Orthorhombic Rb4AgInH8 from first principles

Rb4AgInH8 was modelled from Cs4AgInH8 (Cmmm; itself made from Cs2PdH4 by substitution) by replacing Cs by Rb.

Method
PBE: plane-wave DFT (VASP), gave the structure
PET-OMAD-S: machine-learned potential, relaxed for itself

Computing times, on virtual CPUs of a shared server
Method | k-points | One run
PBE (VASP) | 6×6×4 | 4.5 min on 2 CPUs
PET-OMAD-S | n/a | under 1 s on 1 CPU
One run is the wall time to compute the 14-atom cell from scratch, at fixed geometry with those k-points, plus any analysis of its bands, orbitals and charges, which differs between methods.

A machine-learned potential finds that this structure, once disturbed, distorts and gains at least 155 meV per atom. The density of states is a broadened average over interpolated bands, and can be 20% or more from the value at the Fermi level itself.

Structure
The crystal is orthorhombic (Cmmm). Its primitive cell in extended XYZ format, in Å:
14
Lattice="4.2518 -4.1834 0 4.2518 4.1834 0 0 0 9.3973" pbc="T T T"
H 4.252 -2.334 0
H 4.252 2.334 0
H 0 0 1.969
H 4.252 0 2.971
H 5.968 0 4.699
H 2.535 0 4.699
H 4.252 0 6.426
H 0 0 7.429
Ag 4.252 0 4.699
In 0 0 0
Rb 2.126 2.092 2.273
Rb 2.126 -2.092 2.273
Rb 2.126 2.092 7.124
Rb 2.126 -2.092 7.124

Stability
At 0 K, PET-OMAD-S finds it unstable, with imaginary vibration at the zone centre (down to 455i cm⁻¹). In PBE it is unstable against its elements.

Properties
Property | Method and value
Formation energy (eV/atom) | PBE gives 0.073, PET-OMAD-S gives 0.013
Volume per atom (Å³) | PBE gives 23.88, PET-OMAD-S gives 21.87
Bulk modulus (GPa) | PET-OMAD-S gives 12
Density of states within 0.4 eV of E_F (states/eV per atom) | PBE gives 0.33

It has no band gap in PBE, and the states at the Fermi level are mainly Ag d, H s and In p.